Relaxed structures from a DFT study of Ge on Te's site in As2Te3 (C2/m)

They can include metastable forms and reference structures, such as a clean host or a free molecule. Learned potentials proposed many of the starting structures, and made any amorphous part.

A periodic cell (As20GeTe29, charge -2), relaxed in r2SCAN+rVV10:
50
Lattice="-0.8559 0 9.9521 7.3066 -10.0542 0.0239 7.3066 10.0542 0.0239" pbc="T T T"
Te 5.462 -5.985 0.402
Te 5.304 -1.951 0.358
Te 5.305 1.953 0.359
Te 5.46 5.988 0.403
Te 12.853 0.001 0.45
As 2.643 -1.828 1.167
As 2.642 1.825 1.169
As 10.31 0.001 1.391
As 10.266 -3.993 1.498
As 10.268 3.997 1.494
Te 7.458 -8.022 2.74
Te 7.496 -3.978 2.739
Te 7.479 0.001 2.691
Te 7.497 3.981 2.736
Te 7.457 8.024 2.741
Te 10.965 -1.969 3.444
Te 3.652 0 3.388
Te 10.967 1.972 3.442
Te 3.698 -4.071 3.474
Te 3.697 4.072 3.476
As 8.515 -5.995 4.206
As 8.471 -1.972 4.221
As 1.179 -0.003 4.167
As 8.472 1.975 4.219
As 8.518 5.993 4.205
As 5.202 -5.958 5.714
As 5.216 -1.936 5.716
As 5.215 1.941 5.717
As 5.197 5.957 5.709
As 12.798 0 5.921
Te 2.721 -2.016 6.602
Te 10.283 0.002 6.645
Te 2.721 2.017 6.604
Te 10.084 -3.966 6.689
Te 10.086 3.968 6.687
Te 6.242 -3.974 7.193
Te 6.247 0.001 7.216
Te 6.242 3.977 7.194
Te 6.392 -7.974 7.317
Te 6.392 7.97 7.313
As 3.277 0.002 8.483
As 3.613 -3.93 8.631
As 10.998 -2.056 8.592
As 10.999 2.057 8.592
As 3.61 3.932 8.635
Ge 0.921 0 9.506
Te 8.461 -2.016 9.619
Te 8.461 2.013 9.616
Te 8.355 6.039 9.648
Te 8.355 -6.039 9.653

A periodic cell (As20GeTe29), relaxed in r2SCAN+rVV10:
50
Lattice="-0.8559 0 9.9521 7.3066 -10.0542 0.0239 7.3066 10.0542 0.0239" pbc="T T T"
Te 5.391 -6.025 0.332
Te 5.393 6.025 0.333
Te 5.338 -1.979 0.47
Te 5.335 1.98 0.472
As 9.804 -0.001 1.107
As 10.202 -4.045 1.535
As 2.741 -1.963 1.479
As 2.738 1.964 1.475
As 10.198 4.042 1.536
Te 7.393 -8.067 2.554
Te 7.397 8.071 2.557
Te 7.736 -0.004 2.725
Te 7.536 -4.024 2.856
Te 7.536 4.028 2.863
Te 11.093 -2.025 3.306
Te 11.092 2.025 3.31
Te 3.649 -4.04 3.546
Te 3.458 0.003 3.537
Te 3.644 4.042 3.549
As 0.921 0.004 4.128
As 8.435 -6.066 4.271
As 8.739 -2.037 4.349
As 8.736 2.03 4.349
As 8.443 6.065 4.277
As 5.056 -5.869 5.495
As 5.064 5.87 5.502
As 12.466 0 5.746
As 5.367 -1.915 5.885
As 5.37 1.915 5.891
Te 9.977 -0.001 6.505
Te 2.811 -1.98 6.647
Te 10.015 -4.004 6.661
Te 2.814 1.98 6.65
Te 10.007 4.008 6.659
Te 6.102 -7.986 7.175
Te 6.232 -4.055 7.157
Te 6.231 4.055 7.167
Te 6.102 7.988 7.181
Te 6.375 -0.003 7.47
As 10.93 -2.206 8.482
As 3.448 -0.003 8.545
As 10.93 2.21 8.478
As 3.569 -3.826 8.691
As 3.569 3.827 8.691
Te 8.202 -2.159 9.615
Te 8.2 2.162 9.618
Te 8.315 -6.145 9.677
Te 8.316 6.146 9.682
Te 13.346 0.001 9.782
Ge 1.313 -0.001 9.954

A periodic cell (As20GeTe29, charge +2), relaxed in r2SCAN+rVV10:
50
Lattice="-0.8559 0 9.9521 7.3066 -10.0542 0.0239 7.3066 10.0542 0.0239" pbc="T T T"
Te 5.399 -6.046 0.301
Te 5.415 6.049 0.272
Te 5.371 -2.029 0.39
Te 5.368 2.004 0.393
Ge 1.166 0.088 0.992
As 10.131 -3.866 1.321
As 10.14 0.009 1.282
As 10.149 3.885 1.364
As 2.702 2.124 1.472
As 2.429 -2.112 1.559
Te 7.802 -0.017 2.605
Te 7.608 -3.982 2.846
Te 7.597 3.938 2.854
Te 7.645 -7.99 3.07
Te 7.551 7.908 3.068
Te 11.113 -2.006 3.217
Te 11.104 1.972 3.236
Te 3.848 -0.007 3.3
Te 3.853 4.1 3.435
Te 3.766 -4.095 3.46
As 8.73 -2.023 4.273
As 8.711 1.971 4.281
As 8.737 -5.898 4.427
As 8.641 5.846 4.445
As 1.681 0.174 4.716
As 5.073 -5.914 5.53
As 4.916 -2.092 5.548
As 4.887 2.105 5.493
As 5.08 5.938 5.556
As 12.653 -0.004 5.692
Te 10.184 0.002 6.53
Te 2.47 2.056 6.547
Te 2.555 -2.027 6.628
Te 9.982 3.946 6.65
Te 9.961 -3.951 6.65
Te 6.118 -3.988 7.039
Te 6.103 3.954 7.013
Te 6.217 -7.98 7.13
Te 5.996 0.033 7.092
Te 6.203 7.97 7.143
As 10.935 -2.084 8.361
As 10.985 2.128 8.416
As 3.856 -0.094 8.614
As 3.561 -3.974 8.724
As 3.626 4.011 8.742
Te 8.339 -2.026 9.521
Te 8.351 2.032 9.54
Te 8.325 -6.063 9.637
Te 8.271 6.031 9.664
Te 12.631 0 9.932

A periodic cell (As20GeTe29, charge -1, atomic moments summing to 0.6 μB), relaxed in r2SCAN+rVV10:
50
Lattice="-0.8559 0 9.9521 7.3066 -10.0542 0.0239 7.3066 10.0542 0.0239" pbc="T T T"
Te 5.445 -6.051 0.387
Te 5.375 -2.001 0.357
Te 12.773 -0.003 0.417
Te 5.372 2.004 0.358
Te 5.445 6.053 0.388
As 2.742 -1.906 1.234
As 2.739 1.909 1.235
As 10.239 0.001 1.368
As 10.235 -3.967 1.453
As 10.236 3.969 1.453
Te 7.465 -4.035 2.724
Te 7.425 0.001 2.675
Te 7.467 4.038 2.726
Te 7.517 -8.028 2.808
Te 7.518 8.028 2.811
Te 10.894 -1.983 3.42
Te 3.742 0.001 3.443
Te 10.896 1.983 3.42
Te 3.728 -4.073 3.478
Te 3.724 4.071 3.475
As 8.526 -5.988 4.244
As 8.402 -1.992 4.192
As 1.272 0 4.24
As 8.402 1.992 4.191
As 8.531 5.987 4.246
As 5.154 -5.937 5.674
As 5.224 -1.935 5.716
As 5.221 1.94 5.717
As 5.156 5.941 5.676
As 12.779 0.001 5.881
Te 2.746 -2.005 6.649
Te 10.258 0.001 6.579
Te 10.043 -3.99 6.68
Te 2.743 2.005 6.653
Te 10.044 3.99 6.683
Te 6.23 -4.005 7.185
Te 6.293 0.003 7.197
Te 6.228 4.006 7.188
Te 6.344 -7.984 7.299
Te 6.344 7.987 7.301
As 3.388 -0.001 8.519
As 3.628 -3.954 8.606
As 10.96 -2.041 8.564
As 10.962 2.043 8.562
As 3.624 3.954 8.606
Te 8.364 -6.065 9.64
Te 8.408 -2.03 9.599
Ge 1.098 -0.001 9.64
Te 8.409 2.03 9.598
Te 8.366 6.066 9.639

A periodic cell (As20GeTe29, charge +1, atomic moments summing to 0.6 μB), relaxed in r2SCAN+rVV10:
50
Lattice="-0.8559 0 9.9521 7.3066 -10.0542 0.0239 7.3066 10.0542 0.0239" pbc="T T T"
Te 5.367 -6.022 0.33
Te 5.365 6.025 0.326
Te 5.369 -1.972 0.45
Te 5.369 1.972 0.452
As 9.84 0.002 1.118
As 2.775 -1.929 1.449
As 2.774 1.929 1.448
As 10.186 -4.076 1.56
As 10.185 4.076 1.563
Te 7.409 -8.072 2.568
Te 7.41 8.069 2.57
Te 7.767 -0.001 2.73
Te 7.55 -4.015 2.896
Te 7.55 4.015 2.892
Te 11.119 -2.024 3.3
Te 11.118 2.025 3.3
Te 3.476 0 3.538
Te 3.65 -4.024 3.564
Te 3.652 4.022 3.559
As 0.932 0 4.14
As 8.454 -6.077 4.273
As 8.453 6.075 4.276
As 8.768 -2.025 4.372
As 8.764 2.023 4.37
As 5.099 -5.922 5.535
As 5.097 5.927 5.533
As 5.368 -1.939 5.848
As 12.431 0.001 5.751
As 5.368 1.939 5.846
Te 9.931 0.001 6.542
Te 2.819 -1.991 6.645
Te 2.82 1.991 6.644
Te 10.016 -4.009 6.652
Te 10.017 4.01 6.655
Te 6.092 -8.017 7.2
Te 6.225 -4.061 7.163
Te 6.221 4.063 7.161
Te 6.094 8.021 7.199
Te 6.351 0 7.394
As 10.845 -2.21 8.493
As 3.466 -0.002 8.471
As 10.852 2.214 8.497
As 3.598 -3.858 8.708
As 3.599 3.858 8.71
Te 8.18 -2.163 9.647
Te 8.336 -6.145 9.701
Te 8.184 2.169 9.651
Te 8.34 6.146 9.701
Te 13.368 -0.001 9.823
Ge 1.335 -0.002 9.899

A periodic cell (As20GeTe29, charge -2), relaxed in r2SCAN+rVV10:
50
Lattice="-0.8559 0 9.9521 7.3066 -10.0542 0.0239 7.3066 10.0542 0.0239" pbc="T T T"
Te 5.341 -6.034 0.388
Te 5.47 -1.932 0.355
Te 12.678 0.035 0.439
Te 5.448 2.006 0.364
Te 5.343 6.055 0.352
As 10.068 -4.099 1.222
As 10.096 4.003 1.391
As 10.158 -0.029 1.45
As 3.096 -1.91 1.662
As 3.081 1.895 1.702
Te 7.392 -4.035 2.652
Te 7.405 0.045 2.723
Te 7.458 4.076 2.779
Te 7.539 -8.054 2.882
Te 7.63 8.109 2.883
Te 3.737 -4.064 3.438
Te 10.868 -1.998 3.392
Ge 3.578 0.046 3.421
Te 10.914 2.013 3.399
Te 3.652 4.144 3.39
As 8.392 -2.031 4.145
As 8.453 -5.98 4.223
As 8.463 2.046 4.248
As 8.541 6.051 4.291
As 1.308 0.026 4.476
As 4.878 1.492 5.118
As 5.149 -2.148 5.685
As 5.247 -6.041 5.829
As 12.674 0.02 5.839
As 5.527 6.036 5.849
Te 2.722 2.029 6.517
Te 10.281 -3.968 6.556
Te 2.667 -2.007 6.596
Te 10.16 0.017 6.586
Te 10.055 4.031 6.661
Te 6.173 -0.028 6.892
Te 6.297 -4.035 7.241
Te 6.351 4.011 7.205
Te 6.282 -8.024 7.351
Te 6.364 8.144 7.38
As 3.507 -0.003 8.529
As 3.698 3.998 8.494
As 10.916 -2.027 8.564
As 10.838 1.97 8.588
As 3.545 -4.026 8.709
Te 8.357 -6.019 9.491
Te 8.357 -1.943 9.52
Te 8.312 2.007 9.611
Te 1.122 0.029 9.772
Te 8.371 6.109 9.751

A periodic cell (As20GeTe29), relaxed in r2SCAN+rVV10:
50
Lattice="-0.8559 0 9.9521 7.3066 -10.0542 0.0239 7.3066 10.0542 0.0239" pbc="T T T"
Te 5.427 1.986 0.303
Te 5.488 6.086 0.344
Te 5.29 -6.033 0.423
Te 12.671 0.062 0.368
Te 5.463 -1.946 0.514
As 2.843 2.16 1.224
As 10.267 -3.98 1.337
As 10.152 0.016 1.433
As 10.01 4.004 1.475
As 3.016 -1.947 1.704
Te 7.485 -4.012 2.636
Te 7.458 -7.997 2.684
Te 7.45 0.015 2.83
Te 7.447 4.028 2.843
Te 7.484 8.124 2.84
Te 3.634 -4.118 3.364
Te 10.955 -1.997 3.387
Te 10.921 2.041 3.384
Te 3.656 3.953 3.416
Ge 3.339 -0.36 3.978
As 8.456 -5.98 4.159
As 8.477 -2.058 4.196
As 8.493 2.02 4.324
As 8.464 6.085 4.308
As 0.908 0.163 4.372
As 4.802 1.46 5.154
As 5.51 -2.204 5.7
As 5.444 6.073 5.727
As 12.62 0.078 5.811
As 5.305 -6.037 5.894
Te 2.889 -1.944 6.171
Te 10.242 -4.032 6.572
Te 10.111 -0.008 6.614
Te 2.757 2 6.682
Te 10.105 4.109 6.652
Te 6.237 0.002 6.927
Te 6.325 4.055 7.108
Te 6.358 8.137 7.228
Te 6.237 -8.041 7.401
Te 6.382 -4.084 7.388
As 3.876 4.049 8.37
As 10.992 -2.012 8.553
As 3.581 0.06 8.56
As 10.765 2.005 8.558
As 3.585 -4.014 8.872
Te 8.429 -5.989 9.54
Te 8.442 -2.04 9.613
Te 8.255 1.95 9.613
Te 1.095 -0.023 9.678
Te 8.361 6.142 9.766

A periodic cell (As20GeTe29, charge +2), relaxed in r2SCAN+rVV10:
50
Lattice="-0.8559 0 9.9521 7.3066 -10.0542 0.0239 7.3066 10.0542 0.0239" pbc="T T T"
Te 5.403 -1.963 0.339
Te 12.639 -0.001 0.315
Te 5.41 1.965 0.336
Te 5.404 -6.085 0.428
Te 5.404 6.083 0.42
As 2.839 -2.02 1.206
As 2.846 2.018 1.203
As 10.085 0 1.431
As 10.18 -4.039 1.548
As 10.18 4.036 1.553
Te 7.367 -8.095 2.669
Te 7.446 -4.004 2.705
Te 7.442 3.999 2.698
Te 7.363 8.094 2.665
Te 7.457 -0.002 2.834
Te 3.564 3.889 3.35
Te 3.55 -3.894 3.36
Te 10.957 -2.037 3.414
Te 10.956 2.036 3.417
As 8.366 -6.086 4.149
As 8.351 6.082 4.146
As 8.472 -2.047 4.257
As 0.68 -0.003 4.32
As 8.468 2.044 4.254
Ge 3.244 -0.003 4.445
As 5.328 -6.038 5.735
As 12.576 0.003 5.723
As 5.315 6.04 5.727
As 5.592 -2.009 5.812
As 5.585 2.004 5.804
Te 3.016 -1.962 6.367
Te 3.013 1.957 6.366
Te 10.141 -4.138 6.596
Te 10.061 0.006 6.62
Te 10.151 4.137 6.597
Te 6.27 -8.069 7.202
Te 6.264 8.069 7.196
Te 6.407 -4.1 7.306
Te 6.401 4.096 7.294
Te 6.459 0 7.406
As 3.645 -0.004 8.443
As 10.818 -1.947 8.523
As 10.817 1.952 8.523
As 3.76 -4.2 8.669
As 3.76 4.198 8.657
Te 1.077 -0.004 9.334
Te 8.443 -6.059 9.595
Te 8.444 6.053 9.598
Te 8.322 -2.026 9.684
Te 8.323 2.031 9.684

A periodic cell (As20GeTe29, charge -1, atomic moments summing to 0.6 μB), relaxed in r2SCAN+rVV10:
50
Lattice="-0.8559 0 9.9521 7.3066 -10.0542 0.0239 7.3066 10.0542 0.0239" pbc="T T T"
Te 5.488 -1.956 0.327
Te 5.495 2.02 0.336
Te 5.369 -6.037 0.401
Te 5.377 6.062 0.373
Te 12.698 0.044 0.46
As 10.12 -4.057 1.274
As 10.136 3.986 1.44
As 3.039 -1.966 1.507
As 10.163 -0.022 1.465
As 3.083 1.942 1.548
Te 7.409 -4.031 2.671
Te 7.406 0.039 2.723
Te 7.533 -8.044 2.845
Te 7.46 4.083 2.778
Te 7.607 8.107 2.847
Te 3.724 -4.039 3.438
Te 10.872 -1.993 3.408
Ge 3.542 0.075 3.354
Te 10.901 2.015 3.436
Te 3.66 4.119 3.405
As 8.463 -5.991 4.223
As 8.393 -2.026 4.169
As 8.43 2.045 4.251
As 8.532 6.066 4.282
As 1.261 0.035 4.417
As 4.829 1.532 5.098
As 5.154 -2.143 5.668
As 5.212 -6.051 5.799
As 12.64 0.02 5.822
As 5.465 6.059 5.832
Te 2.709 2.029 6.549
Te 10.238 -3.969 6.617
Te 2.687 -1.999 6.602
Te 10.131 0.012 6.622
Te 10.048 4.031 6.697
Te 6.147 0.001 6.857
Te 6.274 -4.056 7.232
Te 6.336 4.069 7.229
Te 6.258 -8.026 7.317
Te 6.342 8.146 7.342
As 3.563 -0.009 8.466
As 3.754 4.014 8.486
As 10.944 -2.015 8.59
As 10.863 1.968 8.611
As 3.591 -4.059 8.675
Te 8.386 -6.008 9.544
Te 8.382 -1.952 9.564
Te 8.327 2.017 9.64
Te 1.145 0.031 9.719
Te 8.387 6.096 9.741

A periodic cell (As20GeTe29, charge +1, atomic moments summing to 0.6 μB), relaxed in r2SCAN+rVV10:
50
Lattice="-0.8559 0 9.9521 7.3066 -10.0542 0.0239 7.3066 10.0542 0.0239" pbc="T T T"
Te 5.443 1.989 0.295
Te 5.472 -1.977 0.414
Te 12.658 0.04 0.374
Te 5.448 6.109 0.371
Te 5.364 -6.097 0.453
As 2.871 2.109 1.234
As 10.211 -3.979 1.376
As 2.966 -2.016 1.448
As 10.114 -0.003 1.44
As 10.097 3.973 1.517
Te 7.451 -8.027 2.716
Te 7.474 -4.015 2.661
Te 7.428 0.013 2.783
Te 7.447 4.028 2.761
Te 7.489 8.126 2.796
Te 3.626 -4.073 3.345
Te 10.937 -1.993 3.409
Te 10.896 2.035 3.413
Te 3.653 3.939 3.377
Ge 3.386 -0.269 4.092
As 8.468 -6.002 4.168
As 8.454 -2.041 4.204
As 8.454 6.07 4.24
As 8.425 2.022 4.278
As 0.864 0.115 4.392
As 4.919 1.593 5.307
As 5.57 -2.148 5.742
As 5.376 6.091 5.738
As 12.59 0.063 5.8
As 5.297 -6.045 5.866
Te 2.956 -1.936 6.21
Te 10.185 -4.049 6.591
Te 10.07 0.003 6.63
Te 2.758 2.04 6.669
Te 10.121 4.125 6.683
Te 6.271 0.037 7.042
Te 6.338 4.135 7.189
Te 6.308 8.13 7.226
Te 6.237 -8.043 7.361
Te 6.395 -4.099 7.386
As 3.588 0.062 8.479
As 3.848 4.096 8.453
As 10.945 -1.985 8.569
As 10.775 1.964 8.568
As 3.716 -4.119 8.803
Te 8.434 -6.023 9.584
Te 8.397 -2.035 9.641
Te 1.095 -0.017 9.562
Te 8.264 1.96 9.632
Te 8.411 6.13 9.71

A periodic cell (As20GeTe29, charge -2), relaxed in r2SCAN+rVV10:
50
Lattice="-0.8559 0 9.9521 7.3066 -10.0542 0.0239 7.3066 10.0542 0.0239" pbc="T T T"
Te 5.359 -6.01 0.355
Te 5.456 -2.041 0.375
Te 12.616 -0.002 0.422
Te 5.453 2.041 0.375
Te 5.359 6.01 0.354
As 2.823 -1.888 1.269
As 2.819 1.884 1.267
As 10.046 -0.001 1.377
As 10.16 -4.122 1.503
As 10.161 4.12 1.505
Te 7.355 0.001 2.676
Te 7.452 -8.004 2.815
Te 7.481 -4.14 2.84
Te 7.484 4.138 2.839
Te 7.455 7.999 2.816
Te 3.763 -4.015 3.333
Te 3.603 -0.001 3.337
Te 3.76 4.013 3.33
Te 10.85 -2.017 3.413
Te 10.851 2.013 3.413
As 8.347 -2.007 4.187
As 1.125 -0.002 4.179
As 8.349 2.003 4.188
As 8.676 -6.186 4.372
As 8.679 6.181 4.374
As 5.267 -6.022 5.731
As 5.264 6.019 5.732
As 12.454 -0.002 5.79
As 5.458 -1.894 5.905
As 5.457 1.892 5.904
Te 2.881 -1.997 6.486
Te 2.882 1.995 6.487
Te 10.087 -4.011 6.596
Te 9.975 0 6.632
Te 10.09 4.007 6.597
Te 6.221 -8.054 7.228
Te 6.22 8.05 7.23
Te 6.289 -4.025 7.256
Te 6.284 4.021 7.257
Ge 6.456 -0.003 7.399
As 3.505 -4.02 8.441
As 3.502 4.017 8.442
As 10.815 -2.02 8.625
As 4.242 -0.001 8.64
As 10.82 2.018 8.628
Te 1.11 -0.003 9.517
Te 8.327 -6.069 9.567
Te 8.276 -2.049 9.629
Te 8.28 2.046 9.631
Te 8.33 6.063 9.566

A periodic cell (As20GeTe29), relaxed in r2SCAN+rVV10:
50
Lattice="-0.8559 0 9.9521 7.3066 -10.0542 0.0239 7.3066 10.0542 0.0239" pbc="T T T"
Te 5.375 -6.013 0.356
Te 5.35 -1.981 0.41
Te 12.556 0 0.391
Te 5.349 1.984 0.411
Te 5.372 6.013 0.358
As 10.138 -4.06 1.416
As 2.852 -2.023 1.43
As 10.122 -0.003 1.433
As 2.851 2.023 1.432
As 10.142 4.056 1.419
Te 7.402 -8.066 2.687
Te 7.403 8.062 2.689
Te 7.47 -4.003 2.786
Te 7.477 3.999 2.79
Te 3.608 -4.022 3.339
Te 11.018 -2.037 3.346
Te 11.024 2.034 3.347
Te 3.606 4.022 3.339
Te 3.555 0 3.422
Te 7.298 -0.002 3.515
As 8.419 -6.076 4.178
As 1.068 -0.003 4.193
As 8.424 6.073 4.182
As 8.673 -2.233 4.429
As 8.683 2.23 4.433
As 5.337 -2.071 5.719
As 5.339 2.072 5.719
As 12.644 0 5.789
As 5.354 -5.999 5.854
As 5.357 5.996 5.855
Ge 6.772 -0.001 6.335
Te 2.852 -1.994 6.544
Te 10.137 0.001 6.529
Te 2.854 1.995 6.543
Te 10.137 -4.082 6.588
Te 10.133 4.082 6.59
Te 6.306 -8.041 7.303
Te 6.312 -3.962 7.337
Te 6.312 3.957 7.341
Te 6.302 8.038 7.306
As 3.443 0 8.495
As 3.594 -3.939 8.618
As 10.813 -2.061 8.568
As 10.812 2.059 8.566
As 3.589 3.938 8.616
Te 8.334 -6.059 9.604
Te 8.31 -2.01 9.594
Te 1.05 -0.002 9.575
Te 8.312 2.009 9.594
Te 8.338 6.055 9.607

A periodic cell (As20GeTe29, charge +2), relaxed in r2SCAN+rVV10:
50
Lattice="-0.8559 0 9.9521 7.3066 -10.0542 0.0239 7.3066 10.0542 0.0239" pbc="T T T"
Te 5.288 -6.064 0.32
Te 12.636 -0.037 0.446
Te 5.405 6.126 0.399
Te 5.533 -2.195 0.454
Te 5.737 2.314 0.767
As 10.138 -3.929 1.422
As 10.066 -0.049 1.43
As 2.981 2.21 1.41
As 9.963 3.886 1.387
As 2.954 -1.997 1.477
Te 7.587 -8.023 2.605
Te 7.345 -0.058 2.647
Te 7.418 -4.061 2.693
Te 7.402 4.041 2.751
Te 7.578 8.065 2.789
Te 3.694 -0.016 3.333
Te 3.634 4.062 3.32
Te 3.743 -4.108 3.372
Te 10.822 1.923 3.372
Te 10.823 -2.068 3.481
As 8.43 -6.061 4.195
As 8.313 -2.029 4.213
As 1.241 0.037 4.199
As 8.305 1.95 4.157
As 8.674 6.266 4.498
As 4.765 -2.151 5.443
As 5.293 -6.101 5.74
As 12.79 0.025 5.843
As 5.565 2.258 5.767
As 5.542 6.051 5.859
Te 2.316 -2.123 6.429
Te 3.05 1.88 6.444
Te 10.274 -0.032 6.541
Te 10.309 -4.109 6.607
Te 10.081 3.902 6.591
Ge 4.987 0.086 6.918
Te 6.108 -3.94 7.021
Te 6.347 -8.023 7.358
Te 6.482 4.098 7.434
Te 6.373 8.09 7.408
As 3.406 -4.286 8.467
As 10.882 -1.923 8.584
As 10.911 1.916 8.626
As 3.684 4.222 8.61
As 4.151 0.104 9.289
Te 1.563 -0.025 9.401
Te 8.332 -2.033 9.515
Te 8.452 -5.986 9.565
Te 8.329 1.86 9.564
Te 8.276 5.979 9.671

A periodic cell (As20GeTe29, charge -1, atomic moments summing to 0.6 μB), relaxed in r2SCAN+rVV10:
50
Lattice="-0.8559 0 9.9521 7.3066 -10.0542 0.0239 7.3066 10.0542 0.0239" pbc="T T T"
Te 5.38 -6.016 0.365
Te 5.445 -2.033 0.394
Te 12.642 -0.002 0.429
Te 5.431 2.045 0.391
Te 5.372 6.012 0.362
As 2.797 -1.896 1.28
As 2.793 1.892 1.279
As 10.064 -0.003 1.357
As 10.167 -4.119 1.492
As 10.174 4.111 1.491
Te 7.355 -0.001 2.603
Te 7.448 -8.006 2.832
Te 7.484 -4.124 2.799
Te 7.487 4.121 2.801
Te 7.455 7.997 2.827
Te 3.748 -4.03 3.329
Te 3.596 -0.006 3.321
Te 3.742 4.025 3.329
Te 10.84 -2.014 3.422
Te 10.842 2.012 3.429
As 8.331 -1.995 4.154
As 1.135 -0.003 4.201
As 8.332 1.991 4.156
As 8.643 -6.148 4.368
As 8.646 6.139 4.365
As 5.294 -6.026 5.737
As 5.282 6.026 5.732
As 12.503 -0.003 5.798
As 5.417 -1.92 5.901
As 5.408 1.917 5.897
Te 2.866 -2.007 6.527
Te 2.855 2.008 6.519
Te 10.106 -4.017 6.605
Te 10.035 0.003 6.649
Te 10.121 4.025 6.608
Te 6.256 -8.049 7.237
Te 6.252 8.04 7.237
Te 6.298 -4.023 7.258
Te 6.286 4.023 7.252
Ge 6.396 0.004 7.376
As 3.523 -4.042 8.469
As 3.511 4.045 8.46
As 10.851 -2.003 8.624
As 10.86 2 8.624
As 4.201 0.001 8.657
Te 1.058 -0.006 9.54
Te 8.321 -6.043 9.57
Te 8.298 -2.025 9.608
Te 8.302 2.019 9.604
Te 8.328 6.031 9.567

A periodic cell (As20GeTe29, charge +1, atomic moments summing to 0.6 μB), relaxed in r2SCAN+rVV10:
50
Lattice="-0.8559 0 9.9521 7.3066 -10.0542 0.0239 7.3066 10.0542 0.0239" pbc="T T T"
Te 5.373 -6.029 0.366
Te 5.374 -1.974 0.436
Te 12.551 0 0.369
Te 5.373 1.975 0.434
Te 5.372 6.029 0.366
As 10.125 -4.062 1.391
As 2.85 -2.023 1.44
As 10.132 -0.002 1.422
As 2.849 2.022 1.439
As 10.126 4.058 1.393
Te 7.414 -8.051 2.674
Te 7.414 8.049 2.676
Te 7.483 -4.009 2.772
Te 7.485 4.007 2.773
Te 3.612 -4.034 3.32
Te 11.037 -2.05 3.345
Te 11.039 2.048 3.347
Te 3.61 4.032 3.319
Te 3.533 -0.002 3.43
Te 7.323 -0.002 3.526
As 8.423 -6.071 4.178
As 1.05 -0.001 4.189
As 8.425 6.068 4.18
As 8.702 -2.25 4.431
As 8.702 2.245 4.429
As 5.33 -2.125 5.709
As 5.34 2.125 5.711
As 5.346 -6.006 5.838
As 12.553 0.001 5.757
As 5.344 6.003 5.84
Ge 6.728 -0.003 6.279
Te 10.13 -4.122 6.609
Te 2.887 -1.981 6.582
Te 10.071 0.002 6.586
Te 2.895 1.98 6.579
Te 10.134 4.12 6.608
Te 6.265 -8.06 7.271
Te 6.326 -3.99 7.331
Te 6.332 3.992 7.337
Te 6.26 8.057 7.272
As 3.425 0 8.549
As 3.631 -3.953 8.643
As 10.812 -2.062 8.571
As 10.815 2.061 8.571
As 3.631 3.951 8.64
Te 8.353 -6.067 9.596
Te 8.308 -2 9.606
Te 1.021 -0.002 9.592
Te 8.31 1.999 9.602
Te 8.355 6.062 9.6

A periodic cell (As20GeTe29), relaxed in r2SCAN+rVV10:
50
Lattice="-0.8559 0 9.9521 7.3066 -10.0542 0.0239 7.3066 10.0542 0.0239" pbc="T T T"
Te 5.376 -6.054 0.349
Te 5.415 -2.109 0.406
Te 12.709 0.004 0.441
Te 5.414 2.111 0.408
Te 5.377 6.059 0.352
As 2.803 -2.114 1.442
As 10.079 0.002 1.356
As 2.805 2.108 1.447
As 9.991 -3.939 1.482
As 9.993 3.941 1.478
Te 7.375 0.002 2.443
Te 7.457 -4.025 2.69
Te 7.455 4.032 2.688
Te 7.614 -8.009 2.903
Te 7.616 8.009 2.902
Te 3.759 -0.002 3.249
Te 3.741 -4.077 3.253
Te 3.739 4.081 3.255
Te 10.761 -1.974 3.421
Te 10.76 1.98 3.415
As 8.219 -1.936 4.088
As 8.217 1.944 4.085
As 1.367 -0.001 4.308
As 8.795 -6.27 4.589
As 8.798 6.268 4.588
As 5.136 -1.91 5.734
As 5.132 1.91 5.73
As 5.428 -6.025 5.794
As 5.426 6.022 5.796
As 12.959 -0.001 5.883
Te 2.575 -2.039 6.406
Te 2.572 2.04 6.41
Te 10.208 -3.955 6.544
Te 10.448 0.003 6.457
Te 10.211 3.958 6.539
Te 6.25 -3.907 7.179
Te 6.247 3.903 7.177
Te 6.486 -7.967 7.372
Ge 5.654 0.001 7.39
Te 6.486 7.965 7.372
As 3.511 -4.222 8.555
As 10.947 -1.946 8.605
As 10.948 1.946 8.602
As 3.509 4.227 8.562
As 3.733 0.001 9.007
Te 8.377 -1.939 9.462
Te 8.377 1.94 9.461
Te 8.291 -5.934 9.61
Te 1.078 0 9.585
Te 8.292 5.935 9.604

A periodic cell (As20GeTe29, charge +2), relaxed in HSE06:
50
Lattice="-0.8559 0 9.9521 7.3066 -10.0542 0.0239 7.3066 10.0542 0.0239" pbc="T T T"
Te 5.263 -6.073 0.303
Te 12.625 -0.024 0.423
Te 5.395 6.122 0.401
Te 5.525 -2.175 0.463
Te 5.744 2.305 0.789
As 10.162 -3.919 1.42
As 10.088 -0.044 1.438
As 3.011 2.238 1.413
As 9.936 3.865 1.375
As 2.991 -1.967 1.489
Te 7.623 -8.011 2.595
Te 7.386 -0.074 2.642
Te 7.448 -4.056 2.671
Te 7.425 4.016 2.736
Te 7.62 8.092 2.797
Te 3.707 -0.01 3.329
Te 3.644 4.061 3.306
Te 3.741 -4.089 3.387
Te 10.818 1.918 3.377
Te 10.837 -2.082 3.464
As 8.318 1.939 4.139
As 8.448 -6.045 4.163
As 8.342 -2.041 4.188
As 1.265 0.07 4.188
As 8.685 6.288 4.491
As 4.757 -2.194 5.424
As 5.228 -6.112 5.737
As 5.547 2.252 5.805
As 12.753 0.009 5.85
As 5.54 6.035 5.898
Te 2.324 -2.12 6.409
Te 3.024 1.926 6.42
Te 10.255 -0.048 6.549
Te 10.319 -4.119 6.624
Te 10.043 3.908 6.612
Ge 4.873 0.083 6.896
Te 6.075 -3.966 6.991
Te 6.298 -8.025 7.329
Te 6.367 8.09 7.398
Te 6.462 4.093 7.464
As 3.385 -4.309 8.482
As 10.879 -1.916 8.586
As 10.907 1.918 8.613
As 3.675 4.243 8.624
As 4.147 0.118 9.303
Te 1.595 -0.045 9.41
Te 8.364 -2.031 9.543
Te 8.473 -5.987 9.588
Te 8.345 1.853 9.59
Te 8.29 5.966 9.701
